Crystal record: Cd3ZnS2Te2 (Cmm2)

Cd3ZnS2Te2 was modelled from Pb3ZnS2Te2 (Cmm2; itself made from Cd3ZnS4 by substitution) by replacing Pb by Cd.

Method
The geometry is from PBEsol (VASP, 450 eV cutoff) under symmetry constraints. Single-point runs followed with r2SCAN (VASP). Values from the machine-learned potential PET-MAD-S 1.6 follow a separate relaxation.

Computing times, on virtual CPUs of a shared server
Method | k-points | One run
PBEsol (VASP) | 5×5×6 | 2.7 min on 1 CPU
r2SCAN (VASP) | 5×5×6 | 7.1 min on 2 CPUs
PET-MAD-S 1.6 | n/a | under 1 s on 1 CPU
One run is the wall time to compute the 8-atom cell from scratch, at fixed geometry with those k-points, plus any analysis of its bands, orbitals and charges, which differs between methods.

Spin-orbit coupling is left out of the properties listed below, though the crystal holds Te. The formation energy's elemental references include the S8 molecule.

Structure
{"space_group": "Cmm2 (No. 35)", "abc_angstrom": [8.514, 8.635, 6.021], "angles": [90, 90, 90], "sites": [["S", "4d", 0.2375, 0, 0.2397], ["Zn", "2a", 0, 0, 0.0351], ["Te", "4e", 0, 0.2374, 0.7632], ["Cd", "4c", 0.25, 0.25, 0.4682], ["Cd", "2b", 0, 0.5, 0.0226]]}

Stability
At 0 K, PET-MAD-S 1.6 finds no imaginary vibration in a supercell of 64 atoms.

Properties
Property | Method and value
Band gap (eV) | PBEsol gives 0.48, r2SCAN gives 1.02
Formation energy (eV/atom) | PBEsol gives −0.477, PET-MAD-S 1.6 gives −0.681
Volume per atom (Å³) | PBEsol gives 27.67, PET-MAD-S 1.6 gives 28.35
Bulk modulus (GPa) | PET-MAD-S 1.6 gives 49
Harmonic-mean electron mass (m_e) | PBEsol gives 0.075
Harmonic-mean hole mass (m_e) | PBEsol gives 0.18

In PBEsol the gap is direct; the valence edge is mainly Te p; the conduction edge is mainly Cd s and S s.